Relaxed structures: Pd5In6

In Pd5In6, one Pd atom in 15 (site 3 of 3) was replaced by Ag or Au. All runs used one cell of 33 atoms, in which the atoms and the lattice relaxed.

Pd5In6 (C2/m), relaxed in r2SCAN:
{"group": "C2/m", "cell": {"a": 7.999, "b": 13.605, "c": 4.573, "beta": 124.83}, "sites": [["In", "4i", 0.2384, 0.5, 0.2379], ["In", "8j", 0.2445, 0.3384, 0.7443], ["Pd", "2a", 0, 0, 0], ["Pd", "4g", 0, 0.3301, 0], ["Pd", "4h", 0, 0.1688, 0.5]]}

Pd5In6 (C2/m), relaxed in PBEsol:
{"group": "C2/m", "cell": {"a": 7.952, "b": 13.509, "c": 4.543, "beta": 124.81}, "sites": [["In", "4i", 0.2373, 0.5, 0.2368], ["In", "8j", 0.2438, 0.3388, 0.7435], ["Pd", "2a", 0, 0, 0], ["Pd", "4g", 0, 0.329, 0], ["Pd", "4h", 0, 0.1683, 0.5]]}

Ag substituting for Pd (site 3 of 3) in Pd5In6 (C2/m), 1 in 15, relaxed in r2SCAN:
33
Lattice="-2.2834 -3.2935 -6.8 2.2834 3.2935 -6.8 9.177 -6.6171 0" pbc="T T T"
Ag 6.886 -6.612 -11.321
Pd 6.866 -3.351 -11.281
Pd 2.298 -3.304 -11.291
Pd 2.283 -0.01 -11.297
Pd 9.151 -6.641 -9.159
Pd 4.59 -3.309 -9.105
In 2.301 -4.99 -8.995
In 2.294 -1.617 -8.995
In 6.875 -1.628 -8.995
In 2.288 1.608 -8.995
In 6.889 -8.251 -8.939
In 6.884 -4.973 -8.939
In 4.595 -8.116 -6.839
In 9.178 -5.108 -6.839
In 4.581 -5.017 -6.799
Pd 2.298 -3.304 -6.803
Pd 6.927 -3.3 -6.756
Pd 11.412 -3.337 -6.756
In 0.015 -1.59 -6.799
In 4.582 -1.589 -6.805
In 4.58 1.569 -6.805
In 6.934 -8.187 -4.612
In 2.305 -4.975 -4.597
In 6.839 -5.037 -4.612
In 2.29 -1.632 -4.597
In 6.835 -1.579 -4.622
In 2.328 1.559 -4.622
Pd 9.19 -6.579 -4.481
Pd 4.596 -3.303 -4.497
Pd 6.905 -3.29 -2.359
Pd 6.886 -6.612 -2.283
Pd 2.298 -3.304 -2.299
Pd 2.289 -0.005 -2.305

Ag substituting for Pd (site 3 of 3) in Pd5In6 (C2/m), 1 in 15, relaxed in PBEsol:
33
Lattice="-2.2692 -3.2753 -6.7507 2.2692 3.2753 -6.7507 9.1129 -6.5757 0" pbc="T T T"
Ag 6.838 -6.572 -11.244
Pd 2.281 -3.284 -11.192
Pd 6.818 -3.325 -11.184
Pd 2.266 -0.009 -11.222
Pd 9.09 -6.598 -9.104
Pd 4.559 -3.293 -9.033
In 6.838 -8.192 -8.874
In 2.283 -4.965 -8.925
In 6.838 -4.951 -8.874
In 2.279 -1.602 -8.925
In 6.828 -1.611 -8.925
In 2.273 1.594 -8.925
In 4.561 -8.066 -6.786
In 9.114 -5.077 -6.786
Pd 2.281 -3.284 -6.754
In 4.549 -1.571 -6.755
In 4.552 1.555 -6.755
In 4.549 -4.994 -6.749
Pd 6.873 -3.279 -6.712
Pd 11.341 -3.313 -6.712
In 0.013 -1.574 -6.749
In 6.88 -8.135 -4.582
In 6.796 -5.009 -4.582
In 2.287 -4.95 -4.569
In 2.275 -1.617 -4.569
In 6.791 -1.566 -4.594
In 2.31 1.549 -4.594
Pd 4.566 -3.283 -4.472
Pd 9.127 -6.542 -4.433
Pd 6.855 -3.27 -2.353
Pd 6.838 -6.572 -2.26
Pd 2.281 -3.284 -2.297
Pd 2.273 0.001 -2.283

Au substituting for Pd (site 3 of 3) in Pd5In6 (C2/m), 1 in 15, relaxed in r2SCAN:
33
Lattice="-2.2817 -3.299 -6.7945 2.2817 3.299 -6.7945 9.1761 -6.6321 0" pbc="T T T"
Pd 0.003 -0.025 -13.555
Au 6.886 -6.626 -11.269
Pd 2.298 -3.31 -11.279
Pd 6.856 -3.303 -11.281
Pd 2.264 0.003 -11.294
Pd 4.588 -3.321 -9.108
Pd -0.01 -0.022 -9.126
In 2.299 -5.001 -8.996
In 2.297 -1.62 -8.996
In 6.871 -1.627 -8.983
In 2.288 1.604 -8.983
In 6.887 -8.28 -8.938
In 6.885 -4.973 -8.938
In 4.598 -8.153 -6.815
In 9.174 -5.099 -6.815
In 4.574 -5.03 -6.8
Pd 2.298 -3.31 -6.81
Pd 6.875 -3.296 -6.761
In 0.022 -1.591 -6.8
In 4.572 -1.584 -6.802
In 4.588 1.562 -6.802
In 6.911 -8.205 -4.606
In 2.294 -4.974 -4.599
In 6.862 -5.048 -4.606
In 2.303 -1.647 -4.599
In 6.842 -1.583 -4.619
In 2.318 1.561 -4.619
Pd 4.614 -3.325 -4.499
Pd 0.022 -0.019 -4.486
Pd 6.886 -6.626 -2.276
Pd 2.298 -3.31 -2.307
Pd 6.888 -3.299 -2.331
Pd 2.29 -0.001 -2.314

Au substituting for Pd (site 3 of 3) in Pd5In6 (C2/m), 1 in 15, relaxed in PBEsol:
33
Lattice="-2.2676 -3.2813 -6.7459 2.2676 3.2813 -6.7459 9.1118 -6.5913 0" pbc="T T T"
Pd -0.001 -0.023 -13.456
Au 6.837 -6.587 -11.201
Pd 2.281 -3.291 -11.183
Pd 6.808 -3.284 -11.184
Pd 2.25 0.004 -11.22
Pd -0.012 -0.021 -9.079
Pd 4.554 -3.299 -9.035
In 6.838 -8.225 -8.871
In 2.282 -4.978 -8.927
In 6.836 -4.948 -8.871
In 2.28 -1.604 -8.927
In 6.825 -1.611 -8.913
In 2.273 1.592 -8.913
In 4.564 -8.098 -6.767
In 9.11 -5.075 -6.767
In 4.543 -5.006 -6.751
Pd 2.281 -3.291 -6.762
In 0.019 -1.575 -6.751
In 4.541 -1.569 -6.753
In 4.557 1.55 -6.753
Pd 6.831 -3.278 -6.71
In 6.861 -8.151 -4.577
In 6.814 -5.022 -4.577
In 2.276 -4.95 -4.57
In 2.286 -1.632 -4.57
In 6.796 -1.568 -4.59
In 2.302 1.549 -4.59
Pd 4.58 -3.305 -4.474
Pd 0.022 -0.016 -4.438
Pd 6.837 -6.587 -2.252
Pd 2.281 -3.291 -2.304
Pd 6.843 -3.279 -2.333
Pd 2.276 -0.001 -2.289
